Relaxed structures from a DFT study of interstitial Cl in BN (P63/mmc)

They can include metastable forms and reference structures, such as a clean host or a free molecule. Learned potentials proposed many of the starting structures, and made any amorphous part.

A periodic cell (B48ClN48, charge -1), relaxed in r2SCAN+rVV10:
97
Lattice="3.7508 -6.4965 6.5286 -7.5016 0 6.5286 -5.001 -8.662 0" pbc="T T T"
B -2.502 -7.216 1.726
N -2.489 -5.767 1.721
B -1.24 -5.029 1.71
N -4.989 -5.766 1.812
B -3.74 -5.045 1.768
N -3.74 -3.604 1.802
N -3.743 -7.937 1.9
N -1.238 -3.594 1.886
B 0.026 -2.87 1.947
B -3.74 -9.393 1.967
B -5.003 -7.209 1.988
B -2.5 -2.868 1.983
B -1.24 -0.717 1.966
N -4.947 -10.124 2.222
N -6.242 -7.888 2.222
N -2.534 -1.458 2.23
N 0.013 -7.21 4.576
N 1.265 -5.047 4.607
B 0.017 -5.769 4.69
B -3.735 -12.278 4.823
N -2.486 -11.546 4.834
N -1.232 -9.373 4.809
B -1.226 -7.928 4.778
B -6.249 -3.592 4.779
B -5.004 -1.427 4.83
B -2.482 -10.1 4.9
N -2.479 -7.211 4.916
B -7.496 -5.761 4.911
B -2.482 -5.768 4.927
N -1.229 -5.051 4.891
N -6.244 -5.037 4.898
N -4.995 -2.874 4.865
N -4.98 -11.555 4.989
B -7.495 -10.098 5.017
B -4.987 -10.104 5.006
N -8.755 -9.374 4.993
N -3.73 -9.378 5.001
B -8.75 -7.931 4.961
B -6.243 -7.934 5.017
B -3.733 -7.933 4.986
N -7.499 -7.204 5.012
N -4.987 -7.208 5.014
B -4.992 -5.764 4.964
N -3.737 -5.044 4.96
B -3.743 -3.598 4.959
B -1.233 -3.607 4.975
N -2.489 -2.885 5.027
N -6.24 -9.379 5.06
Cl 2.503 -7.228 6.59
N -4.985 -10.099 8.046
B -6.238 -9.373 8.02
B -3.73 -9.377 8.037
N -6.245 -7.929 7.971
N -3.73 -7.934 7.97
B -4.987 -7.206 7.983
N -4.989 -5.757 7.972
B -3.733 -5.043 8.034
N -6.233 -12.266 8.138
B -7.485 -11.543 8.093
N -7.489 -10.097 8.074
N -2.482 -10.101 8.122
N -8.748 -7.931 8.131
B -7.497 -7.204 8.051
B -2.479 -7.213 8.08
N -7.495 -5.758 8.098
N -2.479 -5.767 8.077
B -6.24 -5.035 8.088
N -3.738 -3.598 8.085
B -4.981 -11.543 8.152
B -8.743 -9.376 8.15
B -1.233 -9.376 8.224
N -1.236 -7.933 8.232
B -1.221 -5.053 8.193
N -6.239 -3.599 8.236
B -4.989 -2.876 8.198
N -3.738 -12.261 8.291
B -2.485 -11.543 8.251
N -9.986 -10.097 8.281
N 0.017 -5.77 8.39
B -3.724 -13.703 8.488
B 0.014 -7.226 8.47
N -4.987 -7.205 10.601
B -6.23 -7.922 10.921
B -3.749 -7.923 10.937
B -4.99 -5.777 10.943
N -8.742 -13.707 11.101
N -6.239 -9.372 11.066
N -3.737 -9.373 11.089
N -2.492 -7.209 11.132
B -7.494 -14.428 11.204
B -7.482 -10.09 11.247
B -4.989 -10.092 11.159
B -8.741 -12.271 11.269
N -7.49 -11.538 11.309
N -4.993 -11.531 11.344
N -6.25 -13.705 11.388
B -6.243 -12.26 11.351

A periodic cell (B48ClN48, charge +1), relaxed in r2SCAN+rVV10 with forces of up to 0.11 eV/Å left:
97
Lattice="3.7508 -6.4965 6.5286 -7.5016 0 6.5286 -5.001 -8.662 0" pbc="T T T"
B -2.483 -7.214 1.701
N -2.49 -5.772 1.68
B -3.733 -5.05 1.739
B -1.239 -5.044 1.652
N -4.988 -5.779 1.79
N -3.739 -3.61 1.769
N -1.239 -3.604 1.787
B 0.02 -2.893 1.833
B -3.731 -9.394 1.882
N -3.732 -7.943 1.854
B -4.951 -7.203 1.903
B -2.493 -2.895 1.893
N -6.237 -7.957 1.98
N -2.504 -1.462 2.1
N 0.033 -1.466 2.078
B -1.234 -0.787 2.146
N 1.242 -5.028 4.445
B 0.004 -5.763 4.637
B -3.747 -12.263 4.69
N -2.489 -11.552 4.731
N 0.005 -7.214 4.66
N -1.237 -9.385 4.834
B -1.244 -7.943 4.813
N -1.235 -5.057 4.831
N -4.987 -11.556 4.898
B -2.488 -10.112 4.864
B -8.747 -7.942 4.936
N -2.486 -7.223 4.909
B -7.491 -5.775 4.94
B -2.486 -5.779 4.908
N -6.239 -5.054 4.94
B -6.234 -3.613 4.88
B -1.238 -3.614 4.912
N -4.99 -2.888 4.916
B -4.986 -1.446 4.869
B -7.493 -10.112 5.007
B -4.985 -10.115 4.979
N -8.745 -9.385 4.969
N -6.238 -9.39 5.021
N -3.734 -9.391 4.969
B -6.242 -7.945 5.02
B -3.735 -7.948 4.971
N -7.494 -7.22 4.98
N -4.989 -7.225 4.991
B -4.987 -5.779 4.971
N -3.737 -5.057 4.958
B -3.737 -3.614 4.964
N -2.487 -2.893 4.993
Cl 2.501 -6.504 6.515
B -4.985 -7.213 8.037
N -4.989 -5.768 8.036
B -3.735 -5.043 8.047
N -6.236 -12.269 8.139
B -7.489 -11.543 8.089
N -7.49 -10.099 8.095
N -4.988 -10.103 8.119
B -8.742 -9.377 8.14
B -6.24 -9.378 8.086
B -3.737 -9.382 8.123
N -8.742 -7.934 8.136
N -6.239 -7.931 8.065
N -3.732 -7.936 8.085
B -7.493 -7.208 8.078
B -2.48 -7.212 8.125
N -7.494 -5.765 8.079
N -2.483 -5.769 8.089
B -6.242 -5.042 8.073
N -3.739 -3.6 8.061
B -4.99 -2.881 8.139
B -4.992 -11.544 8.178
N -9.992 -10.1 8.216
N -2.486 -10.107 8.187
B -1.235 -9.383 8.244
N -1.233 -7.939 8.244
B -1.239 -5.049 8.187
N -6.242 -3.601 8.152
N -3.738 -12.273 8.285
B -2.487 -11.545 8.264
B -3.774 -13.697 8.416
B 0.009 -7.228 8.421
N 0.009 -5.777 8.365
B -4.992 -5.701 10.908
N -8.722 -13.693 10.957
B -6.279 -7.955 11.15
N -4.989 -7.197 11.084
B -7.485 -14.425 11.168
B -8.736 -12.26 11.16
B -3.699 -7.959 11.17
N -2.483 -7.215 11.22
N -6.245 -13.713 11.346
B -6.241 -12.268 11.346
N -7.489 -11.546 11.285
B -7.494 -10.107 11.31
B -4.989 -10.107 11.324
N -6.239 -9.377 11.263
N -3.737 -9.381 11.302
N -4.99 -11.545 11.405

A periodic cell (B48ClN48, net moment 1 μB), relaxed in r2SCAN+rVV10 with forces of up to 0.13 eV/Å left:
97
Lattice="3.7508 -6.4965 6.5286 -7.5016 0 6.5286 -5.001 -8.662 0" pbc="T T T"
B -2.497 -7.212 1.713
N -2.492 -5.765 1.707
B -1.242 -5.036 1.698
N -4.99 -5.768 1.797
B -3.741 -5.043 1.753
N -3.737 -3.599 1.784
B -3.734 -9.382 1.937
N -3.743 -7.935 1.878
N -1.237 -3.595 1.864
B 0.02 -2.878 1.919
B -4.993 -7.206 1.962
B -2.493 -2.879 1.951
N -4.961 -10.113 2.177
N -6.239 -7.907 2.182
N -2.513 -1.449 2.178
B -1.236 -0.714 2.15
N 0.005 -7.208 4.574
N 1.26 -5.039 4.612
B 0.01 -5.765 4.685
B -3.738 -12.268 4.824
N -2.487 -11.543 4.836
N -1.234 -9.374 4.807
B -1.235 -7.93 4.774
B -6.243 -3.598 4.781
B -4.995 -1.431 4.828
B -2.484 -10.098 4.902
N -2.481 -7.21 4.913
B -7.495 -5.764 4.913
B -2.485 -5.767 4.924
N -6.244 -5.039 4.904
N -1.231 -5.049 4.882
N -4.994 -2.876 4.867
N -4.983 -11.55 4.984
B -7.497 -10.098 5.032
B -4.985 -10.102 5.026
N -8.752 -9.372 4.986
N -3.732 -9.377 5.004
B -8.746 -7.928 4.958
B -6.239 -7.932 5.038
B -3.734 -7.932 4.991
N -7.493 -7.207 5.014
N -4.986 -7.206 5.026
B -4.992 -5.763 4.97
N -3.738 -5.043 4.963
B -3.742 -3.599 4.96
B -1.236 -3.605 4.972
N -2.489 -2.882 5.024
N -6.241 -9.379 5.069
Cl 2.504 -7.264 6.47
B -6.241 -9.375 8.04
N -6.246 -7.928 8.011
N -3.732 -7.93 8.01
B -4.989 -7.207 7.997
N -4.989 -5.758 8.011
B -3.732 -5.042 8.049
N -6.232 -12.267 8.133
B -7.485 -11.543 8.094
B -4.982 -11.543 8.149
N -7.493 -10.098 8.079
N -4.987 -10.099 8.059
N -2.485 -10.099 8.132
B -8.745 -9.376 8.147
B -3.735 -9.376 8.058
N -8.749 -7.931 8.131
B -7.5 -7.203 8.064
B -2.476 -7.212 8.091
N -7.495 -5.756 8.103
N -2.478 -5.768 8.081
B -6.242 -5.035 8.098
N -3.738 -3.599 8.089
B -2.486 -11.541 8.245
B -1.235 -9.377 8.22
N -1.228 -7.932 8.223
B -1.225 -5.05 8.184
N -6.243 -3.595 8.224
B -4.989 -2.878 8.189
N -3.736 -12.266 8.275
N -9.993 -10.098 8.263
B 0.013 -7.217 8.44
N 0.021 -5.77 8.368
B -3.73 -13.702 8.463
N -4.989 -7.204 10.696
B -6.26 -7.941 10.945
B -3.719 -7.94 10.966
B -4.99 -5.741 10.974
N -8.738 -13.7 11.109
N -6.243 -9.379 11.065
N -3.733 -9.38 11.092
N -2.483 -7.209 11.134
B -7.49 -14.426 11.202
B -7.489 -10.096 11.244
B -4.989 -10.098 11.156
B -8.74 -12.261 11.271
B -6.24 -12.261 11.346
N -7.488 -11.54 11.306
N -4.99 -11.533 11.34
N -6.247 -13.707 11.379

A periodic cell (B48ClN48, charge +1), relaxed in r2SCAN+rVV10 with forces of up to 0.15 eV/Å left:
97
Lattice="3.7508 -6.4965 6.5286 -7.5016 0 6.5286 -5.001 -8.662 0" pbc="T T T"
B -3.749 -9.398 1.532
N -3.75 -7.95 1.533
B -2.498 -7.227 1.541
N 0 -1.457 1.541
N -6.257 -7.949 1.582
B -5.006 -7.227 1.55
N -5.001 -5.781 1.59
N -2.502 -5.783 1.576
B -3.753 -5.056 1.613
B -1.248 -5.062 1.596
N -1.25 -3.62 1.602
B 0.002 -2.9 1.583
B -1.248 -0.731 1.598
N -3.751 -3.613 1.714
B -2.497 -2.895 1.672
N -2.495 -1.453 1.705
N -3.774 -9.421 4.441
B -3.826 -7.986 4.399
N -5.044 -7.225 4.463
B -5.022 -10.128 4.645
B -2.521 -10.128 4.637
N -2.53 -7.24 4.579
N -6.263 -9.396 4.74
N -1.262 -9.405 4.697
B -6.277 -7.952 4.686
B -1.23 -7.98 4.667
B -5.027 -5.788 4.672
B -2.519 -5.745 4.657
N -3.77 -5.063 4.708
B -3.766 -12.283 4.833
N -5.017 -11.564 4.775
N -2.516 -11.559 4.813
N -0.017 -7.236 4.811
B -0.009 -5.787 4.833
N -1.266 -5.071 4.772
B -1.263 -3.62 4.815
B -7.509 -10.116 4.888
N -7.51 -7.229 4.874
B -7.511 -5.787 4.906
N -6.258 -5.066 4.86
N 1.234 -5.065 4.911
B -3.762 -3.618 4.87
N -2.509 -2.901 4.875
N -8.755 -9.394 4.994
B -8.757 -7.95 4.98
B -6.257 -3.623 4.962
N -5.006 -2.903 4.98
B -5.003 -1.457 5.021
Cl -3.127 -7.584 6.541
N -9.995 -10.119 8.084
B -8.746 -9.396 8.118
N -8.746 -7.95 8.118
B -3.752 -13.724 8.218
N -3.745 -12.277 8.227
B -2.494 -11.559 8.23
N -7.491 -10.113 8.188
B -7.499 -7.225 8.185
N -7.496 -5.785 8.171
B -6.249 -5.057 8.236
N -6.246 -3.621 8.156
B -4.994 -2.9 8.161
N -6.244 -12.275 8.329
B -7.494 -11.557 8.263
B -4.993 -11.562 8.286
N -4.989 -10.109 8.326
B -6.246 -9.393 8.269
N -6.241 -7.945 8.295
N -3.742 -3.621 8.277
N -2.488 -10.113 8.386
B -3.739 -9.427 8.441
B -1.232 -9.387 8.431
B -5.028 -7.201 8.441
B 0.021 -7.23 8.425
N -4.996 -5.775 8.404
N 0.006 -5.786 8.374
N -3.728 -7.935 8.531
B -3.738 -5.049 8.475
B -1.232 -5.048 8.466
N -1.215 -7.952 8.648
B -2.435 -7.191 8.707
N -2.483 -5.753 8.67
B -7.511 -10.123 11.395
N -8.767 -13.72 11.547
B -8.766 -12.278 11.464
B -6.259 -12.281 11.522
N -7.512 -11.56 11.473
N -5.008 -11.559 11.506
B -5.012 -10.118 11.51
N -6.265 -9.394 11.465
N -3.758 -9.396 11.531
B -6.26 -7.954 11.45
N -5.012 -7.23 11.517
B -5.013 -5.784 11.511
B -7.511 -14.44 11.571
N -6.257 -13.723 11.563
B -3.757 -7.952 11.562
N -2.506 -7.227 11.568

A periodic cell (B48ClN48, charge +1), relaxed in r2SCAN+rVV10 with forces of up to 0.21 eV/Å left:
97
Lattice="3.7508 -6.4965 6.5286 -7.5016 0 6.5286 -5.001 -8.662 0" pbc="T T T"
B -3.746 -9.402 1.536
N -3.747 -7.951 1.534
B -5.001 -7.229 1.516
B -3.746 -5.061 1.543
N 0.001 -1.458 1.533
B -1.252 -0.737 1.537
N -6.254 -7.95 1.554
B -2.489 -7.23 1.562
N -5.003 -5.783 1.555
N -2.496 -5.786 1.551
B -1.242 -5.067 1.626
N -3.756 -3.617 1.566
N -1.249 -3.624 1.582
B -2.5 -2.899 1.56
B 0.003 -2.903 1.596
N -2.505 -1.455 1.561
B -3.666 -8 4.399
N -3.736 -9.422 4.477
B -6.318 -7.984 4.519
N -4.993 -7.236 4.509
N -2.47 -7.229 4.508
B -5.003 -5.712 4.543
B -5 -10.128 4.599
N -6.26 -9.403 4.572
B -2.487 -5.783 4.631
N -3.745 -5.055 4.596
B -7.515 -10.12 4.73
B -2.489 -10.131 4.709
B -1.234 -7.953 4.75
N -7.513 -7.228 4.666
N -6.255 -5.056 4.688
B -3.752 -3.609 4.745
N -5.005 -11.555 4.781
N -8.756 -9.393 4.823
N -1.25 -9.395 4.8
B -8.767 -7.952 4.81
B -7.512 -5.78 4.751
N -1.256 -5.062 4.813
B -6.257 -3.609 4.841
B -1.255 -3.617 4.795
N -5.003 -2.899 4.84
N -2.504 -2.895 4.771
B -3.756 -12.28 4.88
N -2.503 -11.561 4.864
N -0.005 -7.228 4.936
B -0.005 -5.784 4.92
B -5.006 -1.454 4.901
N 1.24 -5.057 4.991
Cl -4.665 -7.424 6.357
B -3.759 -13.722 8.102
N -3.755 -12.277 8.135
B -2.506 -11.556 8.131
N -9.997 -10.121 8.104
B -0.004 -7.228 8.148
N -0.007 -5.785 8.146
N -6.254 -12.282 8.217
B -7.504 -11.561 8.24
B -5.006 -11.558 8.221
N -2.51 -10.11 8.22
B -8.748 -9.397 8.178
B -1.254 -9.393 8.179
N -8.743 -7.952 8.181
N -1.26 -7.949 8.237
B -1.255 -5.063 8.229
N -6.251 -3.624 8.228
B -5.001 -2.901 8.203
N -7.499 -10.116 8.259
N -7.497 -5.789 8.313
N -3.753 -3.623 8.275
N -5.005 -10.114 8.359
B -6.26 -9.395 8.424
B -3.755 -9.405 8.392
B -7.505 -7.233 8.379
B -2.492 -7.221 8.404
N -2.507 -5.785 8.368
B -6.252 -5.058 8.405
B -3.758 -5.057 8.439
N -6.273 -7.957 8.625
N -3.759 -7.947 8.562
N -5.009 -5.766 8.64
B -5.028 -7.214 8.7
N -4.999 -11.563 11.427
B -7.508 -14.445 11.514
N -6.254 -13.727 11.45
B -8.754 -12.281 11.48
B -6.255 -12.284 11.458
N -7.503 -11.56 11.478
B -7.503 -10.117 11.456
B -5.004 -10.117 11.492
N -6.254 -9.397 11.526
N -3.752 -9.395 11.491
B -6.256 -7.952 11.534
B -3.753 -7.949 11.544
N -2.501 -7.228 11.513
N -8.757 -13.722 11.55
N -5.005 -7.228 11.572
B -5.009 -5.781 11.554

A periodic cell (B48ClN48, net moment 1 μB), relaxed in r2SCAN+rVV10 with forces of up to 0.12 eV/Å left:
97
Lattice="3.7508 -6.4965 6.5286 -7.5016 0 6.5286 -5.001 -8.662 0" pbc="T T T"
N -2.506 -5.764 1
N -1.23 -3.564 1.104
B -3.746 -5.034 1.258
B -2.475 -2.866 1.337
N -3.734 -7.92 1.403
B -3.736 -9.365 1.481
B -4.985 -7.201 1.481
N 0.016 -1.427 1.471
B -1.233 -0.708 1.546
N -6.231 -7.924 1.607
N -2.483 -1.433 1.552
Cl -1.596 -5.254 3.283
B -8.744 -7.931 4.776
N -7.491 -7.21 4.773
B -7.492 -5.763 4.759
N -6.239 -5.043 4.825
B -6.242 -3.6 4.828
N -2.507 -11.54 4.914
B -2.503 -10.094 4.945
N -8.742 -9.377 4.853
N -1.253 -9.369 4.937
B -6.245 -7.934 4.883
N -4.991 -2.881 4.919
B -4.992 -1.437 4.853
B -7.5 -10.106 4.984
B -5.003 -10.1 5.021
N -6.25 -9.38 4.95
N -3.753 -9.377 4.997
N -4.997 -7.208 4.987
B -4.997 -5.763 5.017
B -3.748 -12.265 5.069
N -4.998 -11.543 5.148
B -3.751 -7.933 5.088
B -1.255 -7.936 5.139
N 1.253 -5.048 5.126
B -3.754 -3.601 5.131
N 0.003 -7.215 5.166
N -2.498 -2.879 5.186
N -2.507 -7.227 5.291
B 0.021 -5.777 5.309
N -3.768 -5.041 5.263
B -1.244 -3.586 5.324
B -2.524 -5.779 5.378
N -1.24 -5.044 5.582
N -7.457 -5.766 7.638
B -8.722 -5.027 7.624
B -9.992 -7.206 7.763
N 0.02 -10.09 7.905
N -8.738 -7.918 7.866
B -7.479 -7.195 7.85
B -6.237 -5.042 7.913
B -7.49 -2.867 7.863
N -1.234 -12.252 7.97
B -8.741 -9.356 8.049
N -6.241 -3.595 7.965
B -2.482 -11.533 8.117
N -9.99 -10.085 8.069
B -1.226 -9.374 8.106
N -6.243 -7.921 8.063
B -4.993 -7.2 8.15
N -4.996 -5.756 8.132
B -4.995 -2.871 8.106
B -3.731 -13.7 8.218
N -3.733 -12.255 8.213
B -7.495 -11.526 8.244
N -7.495 -10.081 8.169
N -4.989 -10.086 8.218
N -2.482 -10.09 8.155
B -6.241 -9.362 8.161
B -3.735 -9.367 8.21
N -3.742 -7.923 8.238
N -1.232 -7.933 8.228
B 0.02 -7.21 8.208
B -3.746 -5.036 8.235
N -3.745 -3.59 8.225
N -6.241 -12.251 8.29
B -4.987 -11.53 8.25
B -2.486 -7.208 8.267
N -2.492 -5.761 8.306
N 0.019 -5.764 8.28
B -1.237 -5.037 8.301
N -4.995 -11.533 11.235
B -7.499 -14.428 11.314
N -6.248 -13.704 11.267
B -6.249 -12.256 11.255
N -7.507 -11.533 11.282
B -7.504 -10.087 11.346
B -4.998 -10.087 11.274
N -6.254 -9.363 11.32
N -3.742 -9.37 11.287
B -3.748 -7.928 11.337
N -2.493 -7.21 11.332
N -8.752 -13.703 11.363
B -8.756 -12.259 11.356
N -5.001 -7.205 11.416
B -6.254 -7.925 11.466
B -5 -5.763 11.471

A periodic cell (B48ClN48, net moment 1 μB), relaxed in r2SCAN+rVV10:
97
Lattice="3.7508 -6.4965 6.5286 -7.5016 0 6.5286 -5.001 -8.662 0" pbc="T T T"
B -2.495 -7.219 1.73
N -2.492 -5.774 1.704
B -1.242 -5.045 1.655
B -3.74 -5.053 1.768
N -3.739 -3.61 1.766
N -1.239 -3.604 1.781
B 0.017 -2.883 1.825
B -3.738 -9.392 1.91
N -3.738 -7.942 1.926
N -4.99 -5.778 1.869
B -2.491 -2.886 1.885
B -4.978 -7.209 2.045
N -2.503 -1.461 2.106
N 0.03 -1.463 2.09
B -1.236 -0.742 2.15
N -6.24 -7.921 2.293
N 1.246 -5.031 4.443
N 0.012 -7.214 4.593
B 0.012 -5.764 4.616
B -3.743 -12.273 4.705
N -2.487 -11.552 4.748
N -1.234 -9.381 4.818
B -1.231 -7.937 4.791
N -1.233 -5.055 4.83
B -4.999 -1.439 4.847
N -4.984 -11.557 4.914
B -2.484 -10.11 4.87
N -2.48 -7.219 4.92
B -2.483 -5.775 4.914
B -6.243 -3.606 4.853
B -1.236 -3.613 4.92
N -4.994 -2.884 4.898
B -7.496 -10.108 5.025
B -4.985 -10.113 4.999
N -8.751 -9.383 4.983
N -3.732 -9.389 4.986
B -8.751 -7.939 4.962
B -3.731 -7.943 4.996
N -7.498 -7.216 5.032
N -4.986 -7.22 5.038
B -7.495 -5.771 4.962
B -4.989 -5.774 4.996
N -3.737 -5.053 4.969
N -6.242 -5.049 4.955
B -3.741 -3.608 4.963
N -2.488 -2.891 5.001
N -6.24 -9.389 5.063
B -6.242 -7.943 5.053
Cl 2.511 -6.525 6.524
N -6.242 -7.936 8.015
N -3.73 -7.94 8.022
B -4.986 -7.213 8
N -4.988 -5.766 7.991
B -3.731 -5.047 8.03
B -7.486 -11.547 8.091
N -7.49 -10.103 8.085
N -4.986 -10.107 8.098
B -8.744 -9.381 8.139
B -6.239 -9.381 8.057
B -3.733 -9.384 8.091
N -8.748 -7.937 8.131
B -7.497 -7.212 8.057
B -2.476 -7.217 8.093
N -7.496 -5.767 8.067
N -2.476 -5.773 8.073
B -6.243 -5.042 8.055
N -6.243 -3.599 8.143
N -3.738 -3.603 8.054
B -4.991 -2.881 8.135
N -6.233 -12.272 8.156
B -4.984 -11.55 8.199
N -9.994 -10.101 8.224
N -2.485 -10.11 8.177
B -1.234 -9.384 8.228
N -1.229 -7.939 8.221
B -1.227 -5.055 8.207
B -2.487 -11.549 8.314
N -3.738 -12.274 8.36
B 0.015 -7.227 8.433
N 0.014 -5.776 8.424
B -3.748 -13.705 8.552
N -4.987 -7.234 10.752
B -4.99 -5.752 10.903
N -8.726 -13.696 10.958
B -6.25 -7.947 11.001
B -3.727 -7.948 11.026
B -7.492 -14.426 11.154
B -8.737 -12.27 11.175
N -6.238 -9.378 11.179
N -3.738 -9.379 11.218
N -2.489 -7.215 11.157
N -7.489 -11.546 11.291
B -7.488 -10.102 11.283
B -4.99 -10.103 11.265
N -6.248 -13.714 11.365
B -6.243 -12.269 11.357
N -4.992 -11.542 11.405

A periodic cell (B48ClN48, net moment 1 μB), relaxed in r2SCAN+rVV10:
97
Lattice="3.7508 -6.4965 6.5286 -7.5016 0 6.5286 -5.001 -8.662 0" pbc="T T T"
B -3.746 -9.393 1.519
N -3.748 -7.946 1.488
B -5.003 -7.22 1.536
B -2.493 -7.224 1.498
N -2.495 -5.776 1.513
N 0.002 -1.453 1.545
N -6.255 -7.945 1.581
N -5.002 -5.772 1.579
B -3.749 -5.052 1.584
B -1.241 -5.06 1.566
N -1.246 -3.617 1.589
B 0.007 -2.897 1.585
B -1.25 -0.728 1.599
N -3.75 -3.611 1.701
B -2.497 -2.892 1.661
N -2.499 -1.45 1.703
N -2.495 -7.22 4.251
N -3.77 -9.415 4.439
B -3.782 -7.961 4.391
B -1.249 -7.957 4.53
N -5.037 -7.226 4.461
B -2.512 -5.773 4.516
B -2.521 -10.122 4.618
N -1.263 -9.397 4.629
N -3.766 -5.067 4.645
B -5.012 -10.12 4.656
B -6.265 -7.95 4.697
B -5.022 -5.792 4.656
N -1.267 -5.068 4.697
B -3.766 -12.282 4.841
N -5.014 -11.562 4.78
N -2.516 -11.557 4.815
N -6.261 -9.396 4.75
N -0.02 -7.233 4.755
B -0.016 -5.787 4.793
B -3.762 -3.631 4.849
B -1.264 -3.623 4.79
B -7.507 -10.119 4.887
N -7.509 -7.232 4.878
B -7.511 -5.79 4.917
N -6.258 -5.071 4.876
N 1.23 -5.065 4.922
N -2.512 -2.904 4.856
N -8.756 -9.399 4.998
B -8.758 -7.954 4.98
B -6.26 -3.63 4.99
N -5.007 -2.91 4.997
B -5.006 -1.462 5.04
N -6.26 -0.736 5.088
Cl -3.103 -7.574 6.549
N -9.992 -10.117 8.071
B -8.74 -9.394 8.092
N -8.737 -7.948 8.054
B -3.753 -13.722 8.221
N -3.746 -12.275 8.247
N -7.488 -10.113 8.178
B -7.487 -7.227 8.17
N -7.489 -5.784 8.158
N -6.241 -3.622 8.169
B -4.99 -2.898 8.171
N -6.245 -12.278 8.325
B -7.493 -11.558 8.263
B -4.995 -11.557 8.312
B -2.496 -11.548 8.253
B -6.242 -9.391 8.304
N -6.238 -7.946 8.34
B -6.237 -5.064 8.258
N -3.742 -3.621 8.291
N -4.992 -10.111 8.399
B 0.007 -7.23 8.416
N 0.003 -5.784 8.361
N -2.493 -10.111 8.454
B -1.236 -9.386 8.45
N -4.994 -5.782 8.47
B -3.737 -5.056 8.489
B -1.246 -5.058 8.455
B -3.747 -9.405 8.579
B -5.008 -7.223 8.566
N -1.22 -7.954 8.654
B -2.477 -7.218 8.713
N -2.488 -5.762 8.676
N -3.764 -7.959 8.843
B -7.522 -10.114 11.371
B -8.769 -12.28 11.462
B -6.265 -12.282 11.519
N -7.518 -11.557 11.463
N -5.012 -11.562 11.515
B -5.017 -10.119 11.536
N -6.27 -9.394 11.471
B -6.273 -7.951 11.457
B -5.02 -5.785 11.539
B -7.514 -14.447 11.586
N -8.769 -13.723 11.563
N -6.26 -13.725 11.56
N -3.763 -9.402 11.588
B -3.765 -7.954 11.605
N -5.023 -7.231 11.576
